Relaxed structures: Lu2ScNbO7

In Lu2ScNbO7, every Lu atom was replaced by Ti or Y. Each began in the structure of Lu2ScNbO7, and the atoms and the lattice relaxed within its symmetry.

ScTi2NbO7 (Cmcm), unstable to distortion according to a learned potential, relaxed in PBEsol (VASP):
{"group": "Cmcm", "cell": {"a": 9.849, "b": 7.105, "c": 6.382}, "sites": [["Nb", "4b", 0, 0.5, 0], ["O", "4c", 0, 0.3084, 0.25], ["O", "8g", 0.147, 0.0076, 0.25], ["O", "16h", 0.1431, 0.3049, 0.5481], ["Sc", "4a", 0, 0, 0], ["Ti", "8g", 0.2126, 0.2734, 0.25]]}

Y2ScNbO7 (Cmcm), unstable to distortion according to a learned potential, relaxed in PBEsol (VASP):
{"group": "Cmcm", "cell": {"a": 10.436, "b": 7.188, "c": 7.253}, "sites": [["Nb", "4b", 0, 0.5, 0], ["O", "4c", 0, 0.4081, 0.25], ["O", "8g", 0.1243, 0.0227, 0.25], ["O", "16h", 0.1304, 0.3076, 0.541], ["Sc", "4a", 0, 0, 0], ["Y", "8g", 0.2268, 0.293, 0.25]]}

ScTi2NbO7 (Cmcm), held on the lattice of Lu2ScNbO7, spin-polarized, relaxed in r2SCAN (VASP):
{"group": "Cmcm", "cell": {"a": 10.342, "b": 7.201, "c": 7.243}, "sites": [["Nb", "4b", 0, 0.5, 0], ["O", "4c", 0, 0.421, 0.25], ["O", "8g", 0.1375, 0.0222, 0.25], ["O", "16h", 0.1306, 0.294, 0.5372], ["Sc", "4a", 0, 0, 0], ["Ti", "8g", 0.2492, 0.2565, 0.75]]}

ScTi2NbO7 (Cmcm), held on the lattice of Lu2ScNbO7, spin-polarized, relaxed in PBEsol (VASP):
{"group": "Cmcm", "cell": {"a": 10.298, "b": 7.141, "c": 7.207}, "sites": [["Nb", "4b", 0, 0.5, 0], ["O", "4c", 0, 0.4068, 0.25], ["O", "8g", 0.1414, 0.0293, 0.25], ["O", "16h", 0.1314, 0.2923, 0.5487], ["Sc", "4a", 0, 0, 0], ["Ti", "8g", 0.2452, 0.2421, 0.75]]}
